Relaxed structures: NbPt3Ni8

One point defect at a time was put into NbPt3Ni8: Ni vacancy (site 1 of 4); B interstitial. The perfect cell has 36 atoms. Its lattice was held, and the atoms relaxed.

NbPt3Ni8 (P3m1), spin-polarized, relaxed in r2SCAN:
{"group": "P3m1", "cell": {"a": 4.707, "c": 7.597}, "sites": [["Nb", "1a", 0, 0, 0.0001], ["Ni", "1b", "1/3", "2/3", 0.0704], ["Ni", "1b", "1/3", "2/3", 0.5725], ["Ni", "3d", 0.1639, 0.3279, 0.3188], ["Ni", "3d", 0.5027, 0.0055, 0.8171], ["Pt", "1a", 0, 0, 0.6326], ["Pt", "1c", "2/3", "1/3", 0.1231], ["Pt", "1c", "2/3", "1/3", 0.5015]]}

NbPt3Ni8 (P3m1), spin-polarized, relaxed in PBEsol:
{"group": "P3m1", "cell": {"a": 4.681, "c": 7.566}, "sites": [["Nb", "1a", 0, 0, 0], ["Ni", "1c", "2/3", "1/3", 0.4296], ["Ni", "1c", "2/3", "1/3", 0.9313], ["Ni", "3d", 0.0057, 0.5029, 0.1823], ["Ni", "3d", 0.3281, 0.1641, 0.6817], ["Pt", "1a", 0, 0, 0.3683], ["Pt", "1b", "1/3", "2/3", 0.4964], ["Pt", "1b", "1/3", "2/3", 0.8746]]}

A neutral Ni vacancy (site 1 of 4) in NbPt3Ni8 (P3m1), 36-atom cell, spin-polarized, relaxed in r2SCAN:
{"group": "P31m", "cell": {"a": 8.153, "c": 7.597}, "sites": [["Nb", "3c", 0, 0.6637, 0.9998], ["Ni", "1a", 0, 0, 0.4277], ["Ni", "2b", "1/3", "2/3", 0.4266], ["Ni", "2b", "1/3", "2/3", 0.928], ["Ni", "3c", 0, 0.165, 0.1695], ["Ni", "3c", 0, 0.8341, 0.7001], ["Ni", "6d", 0.1636, 0.6675, 0.6789], ["Ni", "6d", 0.164, 0.4955, 0.1825], ["Pt", "3c", 0, 0.3283, 0.8774], ["Pt", "3c", 0, 0.329, 0.5009], ["Pt", "3c", 0, 0.6714, 0.3657]]}

A neutral Ni vacancy (site 1 of 4) in NbPt3Ni8 (P3m1), 36-atom cell, spin-polarized, relaxed in PBEsol:
{"group": "P31m", "cell": {"a": 8.108, "c": 7.566}, "sites": [["Nb", "3c", 0, 0.6641, 0.9999], ["Ni", "1a", 0, 0, 0.4285], ["Ni", "2b", "1/3", "2/3", 0.4288], ["Ni", "2b", "1/3", "2/3", 0.9304], ["Ni", "3c", 0, 0.1651, 0.166], ["Ni", "3c", 0, 0.8344, 0.7012], ["Ni", "6d", 0.1638, 0.6679, 0.6798], ["Ni", "6d", 0.1639, 0.4949, 0.1828], ["Pt", "3c", 0, 0.3295, 0.4983], ["Pt", "3c", 0, 0.3308, 0.8752], ["Pt", "3c", 0, 0.6716, 0.3669]]}

A neutral B interstitial in NbPt3Ni8 (P3m1), 36-atom cell, spin-polarized, relaxed in r2SCAN:
37
Lattice="0 0 7.597 0 8.1529 0 -7.0606 4.0765 0" pbc="T T T"
Nb -2.331 4.05 0.006
Ni -0.036 2.731 0.535
Ni -2.348 6.707 0.531
Ni -4.601 2.747 0.576
Pt -4.811 5.504 0.846
Pt -2.314 9.327 0.848
Pt -6.989 9.539 0.891
Ni -0.123 1.344 2.418
Ni -3.042 2.913 2.428
Ni -0.965 3.667 2.429
Ni -2.574 5.298 2.402
Ni -5.789 7.402 2.408
Ni -1.184 7.388 2.42
Ni -3.509 7.519 2.416
Ni -4.769 9.459 2.438
Ni -5.972 11.525 2.389
B -4.285 4.269 2.453
Pt -7.001 9.573 3.847
Pt -4.775 5.572 3.948
Pt -2.293 9.299 3.926
Ni -0.033 2.719 4.339
Ni -4.604 2.82 4.274
Ni -2.34 6.68 4.337
Pt -2.296 4.052 4.795
Pt -4.717 8.199 4.828
Pt -7.028 12.199 4.836
Ni -3.494 2.018 6.198
Ni -1.194 2.011 6.21
Ni -4.669 4.093 6.216
Ni -5.896 6.097 6.212
Ni -3.551 6.099 6.218
Ni -1.139 6.077 6.206
Ni -2.341 8.121 6.2
Ni -7.039 8.171 6.207
Ni -5.857 10.203 6.201
Nb -4.699 8.178 7.585
Nb -7.056 12.194 7.569

A neutral B interstitial in NbPt3Ni8 (P3m1), 36-atom cell, spin-polarized, relaxed in PBEsol:
37
Lattice="0 0 7.5655 0 8.1081 0 -7.0218 4.054 0" pbc="T T T"
Nb -2.311 4.026 -0.001
Ni -0.04 2.715 0.524
Ni -2.331 6.659 0.523
Ni -4.562 2.725 0.558
Pt -4.774 5.456 0.863
Pt -2.293 9.269 0.851
Pt -6.955 9.477 0.894
Ni -5.954 11.439 2.344
Ni -0.105 1.326 2.403
Ni -3.033 2.899 2.399
Ni -0.959 3.645 2.419
Ni -2.58 5.265 2.4
Ni -1.183 7.344 2.41
Ni -5.756 7.353 2.394
Ni -3.49 7.481 2.403
Ni -4.751 9.4 2.419
B -4.29 4.238 2.511
Pt -6.97 9.517 3.845
Pt -2.27 9.271 3.913
Pt -4.741 5.57 3.971
Ni -4.594 2.828 4.227
Ni -0.025 2.7 4.308
Ni -2.327 6.664 4.309
Pt -2.285 4.027 4.761
Pt -4.684 8.179 4.792
Pt -6.984 12.134 4.798
Ni -3.474 2.009 6.161
Ni -1.186 1.999 6.187
Ni -4.646 4.073 6.2
Ni -1.133 6.039 6.183
Ni -5.861 6.062 6.205
Ni -3.531 6.067 6.203
Ni -6.989 8.129 6.185
Ni -2.328 8.078 6.178
Ni -5.827 10.151 6.179
Nb -7.015 12.127 7.535
Nb -4.669 8.129 7.557
